Relaxed structures: Hf2ZrC3

The Zr and Hf atoms of Hf2ZrC3 were arranged in different patterns on the sites that they share. All patterns used one cell of 12 atoms with 6 of these sites, and the atoms and the lattice relaxed.

Hf2ZrC3 (Fmmm), relaxed in PBE (VASP):
{"group": "Fmmm", "cell": {"a": 4.667, "b": 4.668, "c": 14.005}, "sites": [["C", "4a", 0, 0, 0], ["C", "8i", 0, 0, 0.3324], ["Hf", "8i", 0, 0, 0.1671], ["Zr", "4b", 0, 0, 0.5]]}

Hf2ZrC3 (Cmcm), relaxed in PBE (VASP):
{"group": "Cmcm", "cell": {"a": 4.668, "b": 14.004, "c": 4.668}, "sites": [["C", "4c", 0, 0.0844, 0.75], ["C", "4c", 0, 0.251, 0.25], ["C", "4c", 0, 0.4167, 0.75], ["Hf", "4c", 0, 0.2502, 0.75], ["Hf", "4c", 0, 0.4165, 0.25], ["Zr", "4c", 0, 0.0836, 0.25]]}

Hf2ZrC3 (Cmmm), relaxed in PBE (VASP):
{"group": "Cmmm", "cell": {"a": 4.668, "b": 14.004, "c": 4.668}, "sites": [["C", "2b", 0, 0.5, 0], ["C", "2d", 0, 0, 0.5], ["C", "4i", 0, 0.1656, 0], ["C", "4j", 0, 0.3333, 0.5], ["Hf", "2a", 0, 0, 0], ["Hf", "2c", 0, 0.5, 0.5], ["Hf", "4j", 0, 0.1664, 0.5], ["Zr", "4i", 0, 0.3335, 0]]}
